Relaxed structures: CaCuAl

Films of CaCuAl with (100) faces were cut to different thicknesses. Each has the bulk's composition, and bare surfaces. Indices refer to the conventional cell of the ordered crystal (Pnma). The in-plane lattice was held at the bulk's, and all atoms relaxed.

CaCuAl (Pnma), relaxed in PBEsol:
{"group": "Pnma", "cell": {"a": 6.983, "b": 4.282, "c": 7.729}, "sites": [["Al", "4c", 0.1377, 0.25, 0.4422], ["Ca", "4c", 0.0277, 0.25, 0.8263], ["Cu", "4c", 0.2126, 0.75, 0.6292]]}

CaCuAl (Pnma), relaxed in r2SCAN+D3(BJ)-ATM:
{"group": "Pnma", "cell": {"a": 6.989, "b": 4.295, "c": 7.744}, "sites": [["Al", "4c", 0.135, 0.25, 0.4437], ["Ca", "4c", 0.0289, 0.25, 0.8278], ["Cu", "4c", 0.2127, 0.75, 0.6316]]}

The (100) surface of CaCuAl (Pnma), 3.5 Å film, relaxed in r2SCAN:
6
Lattice="4.3162 0 0 0 7.7936 0 0 0 15.9692" pbc="T T F"
Ca 3.237 2.701 6.964
Al 3.237 6.247 7.061
Cu 1.079 7.421 7.388
Cu 3.237 0.373 8.581
Al 1.079 1.547 8.908
Ca 1.079 5.093 9.005

The (100) surface of CaCuAl (Pnma), 3.5 Å film, relaxed in PBEsol:
6
Lattice="4.2821 0 0 0 7.7293 0 0 0 15.9692" pbc="T T F"
Ca 3.212 2.702 6.963
Al 3.212 6.158 7.062
Cu 1.071 7.351 7.413
Cu 3.212 0.379 8.556
Al 1.071 1.571 8.907
Ca 1.071 5.027 9.006

The (100) surface of CaCuAl (Pnma), 3.5 Å film, relaxed in r2SCAN+D3(BJ)-ATM:
6
Lattice="4.2952 0 0 0 7.7439 0 0 0 15.9692" pbc="T T F"
Ca 3.221 2.665 6.964
Al 3.221 6.207 7.044
Cu 1.074 7.392 7.373
Cu 3.221 0.352 8.596
Al 1.074 1.537 8.925
Ca 1.074 5.079 9.005

The (100) surface of CaCuAl (Pnma), 7.0 Å film, relaxed in r2SCAN:
12
Lattice="4.3162 0 0 0 7.7936 0 0 0 19.4604" pbc="T T F"
Cu 1.079 0.505 6.721
Al 3.237 7.385 7.177
Ca 3.237 2.507 7.669
Ca 1.079 5.449 8.215
Al 1.079 0.579 9.148
Cu 3.237 6.956 9.615
Cu 1.079 3.059 9.846
Al 3.237 4.476 10.312
Ca 3.237 1.552 11.245
Ca 1.079 6.404 11.792
Al 1.079 3.488 12.284
Cu 3.237 4.402 12.74

The (100) surface of CaCuAl (Pnma), 7.0 Å film, relaxed in PBEsol:
12
Lattice="4.2821 0 0 0 7.7293 0 0 0 19.4604" pbc="T T F"
Cu 1.071 0.529 6.735
Al 3.212 7.31 7.173
Ca 3.212 2.484 7.686
Ca 1.071 5.394 8.213
Al 1.071 0.571 9.165
Cu 3.212 6.899 9.612
Cu 1.071 3.034 9.848
Al 3.212 4.436 10.295
Ca 3.212 1.529 11.247
Ca 1.071 6.349 11.775
Al 1.071 3.446 12.287
Cu 3.212 4.394 12.725

The (100) surface of CaCuAl (Pnma), 7.0 Å film, relaxed in r2SCAN+D3(BJ)-ATM:
12
Lattice="4.2952 0 0 0 7.7439 0 0 0 19.4604" pbc="T T F"
Cu 1.074 0.515 6.713
Al 3.221 7.332 7.171
Ca 3.221 2.5 7.665
Ca 1.074 5.403 8.217
Al 1.074 0.573 9.139
Cu 3.221 6.908 9.607
Cu 1.074 3.036 9.853
Al 3.221 4.445 10.322
Ca 3.221 1.531 11.244
Ca 1.074 6.372 11.795
Al 1.074 3.46 12.29
Cu 3.221 4.387 12.747

The (100) surface of CaCuAl (Pnma), 10.5 Å film, relaxed in r2SCAN:
18
Lattice="4.3162 0 0 0 7.7936 0 0 0 22.9517" pbc="T T F"
Cu 1.079 0.411 6.631
Al 3.237 7.234 7.048
Ca 3.237 2.373 7.707
Ca 1.079 5.284 8.19
Al 1.079 0.456 9.035
Cu 3.237 6.787 9.474
Cu 1.079 2.93 9.925
Al 3.237 4.338 10.51
Ca 3.237 1.372 11.255
Ca 1.079 6.422 11.696
Al 1.079 3.456 12.442
Cu 3.237 4.863 13.026
Cu 1.079 1.006 13.478
Al 3.237 7.337 13.917
Ca 3.237 2.509 14.761
Ca 1.079 5.42 15.244
Al 1.079 0.56 15.904
Cu 3.237 7.382 16.321

The (100) surface of CaCuAl (Pnma), 10.5 Å film, relaxed in PBEsol:
18
Lattice="4.2821 0 0 0 7.7293 0 0 0 22.9517" pbc="T T F"
Cu 1.071 0.48 6.669
Al 3.212 7.21 7.067
Ca 3.212 2.397 7.732
Ca 1.071 5.273 8.188
Al 1.071 0.488 9.079
Cu 3.212 6.757 9.492
Cu 1.071 2.945 9.934
Al 3.212 4.323 10.482
Ca 3.212 1.378 11.27
Ca 1.071 6.351 11.682
Al 1.071 3.406 12.47
Cu 3.212 4.785 13.018
Cu 1.071 0.972 13.46
Al 3.212 7.242 13.873
Ca 3.212 2.457 14.763
Ca 1.071 5.333 15.22
Al 1.071 0.519 15.885
Cu 3.212 7.25 16.283

The (100) surface of CaCuAl (Pnma), 10.5 Å film, relaxed in r2SCAN+D3(BJ)-ATM:
18
Lattice="4.2952 0 0 0 7.7439 0 0 0 22.9517" pbc="T T F"
Cu 1.074 0.413 6.637
Al 3.221 7.177 7.059
Ca 3.221 2.364 7.712
Ca 1.074 5.237 8.206
Al 1.074 0.45 9.04
Cu 3.221 6.739 9.485
Cu 1.074 2.904 9.932
Al 3.221 4.31 10.514
Ca 3.221 1.357 11.255
Ca 1.074 6.387 11.696
Al 1.074 3.433 12.438
Cu 3.221 4.839 13.02
Cu 1.074 1.005 13.467
Al 3.221 7.293 13.911
Ca 3.221 2.507 14.746
Ca 1.074 5.38 15.24
Al 1.074 0.566 15.893
Cu 3.221 7.331 16.315

The (100) surface of CaCuAl (Pnma), 14.0 Å film, relaxed in r2SCAN:
24
Lattice="4.3162 0 0 0 7.7936 0 0 0 26.4429" pbc="T T F"
Cu 1.079 0.491 6.627
Al 3.237 7.323 7.064
Ca 3.237 2.461 7.684
Ca 1.079 5.367 8.182
Al 1.079 0.536 9.035
Cu 3.237 6.847 9.484
Cu 1.079 2.989 9.887
Al 3.237 4.395 10.442
Ca 3.237 1.429 11.284
Ca 1.079 6.49 11.685
Al 1.079 3.499 12.369
Cu 3.237 4.935 12.917
Cu 1.079 1.038 13.526
Al 3.237 7.396 14.074
Ca 3.237 2.594 14.758
Ca 1.079 5.325 15.159
Al 1.079 0.498 16.001
Cu 3.237 6.886 16.556
Cu 1.079 2.95 16.959
Al 3.237 4.433 17.407
Ca 3.237 1.47 18.261
Ca 1.079 6.358 18.759
Al 1.079 3.426 19.379
Cu 3.237 4.387 19.816

The (100) surface of CaCuAl (Pnma), 14.0 Å film, relaxed in PBEsol:
24
Lattice="4.2821 0 0 0 7.7293 0 0 0 26.4429" pbc="T T F"
Cu 1.071 0.529 6.676
Al 3.212 7.266 7.096
Ca 3.212 2.456 7.716
Ca 1.071 5.324 8.201
Al 1.071 0.542 9.088
Cu 3.212 6.794 9.514
Cu 1.071 2.978 9.912
Al 3.212 4.358 10.439
Ca 3.212 1.412 11.299
Ca 1.071 6.411 11.682
Al 1.071 3.441 12.402
Cu 3.212 4.865 12.927
Cu 1.071 1.001 13.516
Al 3.212 7.305 14.041
Ca 3.212 2.546 14.761
Ca 1.071 5.277 15.144
Al 1.071 0.493 16.004
Cu 3.212 6.842 16.531
Cu 1.071 2.93 16.928
Al 3.212 4.407 17.355
Ca 3.212 1.46 18.242
Ca 1.071 6.321 18.727
Al 1.071 3.401 19.347
Cu 3.212 4.394 19.767

The (100) surface of CaCuAl (Pnma), 14.0 Å film, relaxed in r2SCAN+D3(BJ)-ATM:
24
Lattice="4.2952 0 0 0 7.7439 0 0 0 26.4429" pbc="T T F"
Cu 1.074 0.492 6.642
Al 3.221 7.265 7.081
Ca 3.221 2.451 7.699
Ca 1.074 5.322 8.205
Al 1.074 0.531 9.05
Cu 3.221 6.803 9.502
Cu 1.074 2.965 9.904
Al 3.221 4.368 10.46
Ca 3.221 1.416 11.292
Ca 1.074 6.457 11.693
Al 1.074 3.479 12.376
Cu 3.221 4.914 12.925
Cu 1.074 1.042 13.518
Al 3.221 7.351 14.067
Ca 3.221 2.586 14.749
Ca 1.074 5.288 15.151
Al 1.074 0.496 15.983
Cu 3.221 6.837 16.539
Cu 1.074 2.931 16.941
Al 3.221 4.403 17.393
Ca 3.221 1.45 18.238
Ca 1.074 6.323 18.744
Al 1.074 3.393 19.362
Cu 3.221 4.364 19.801
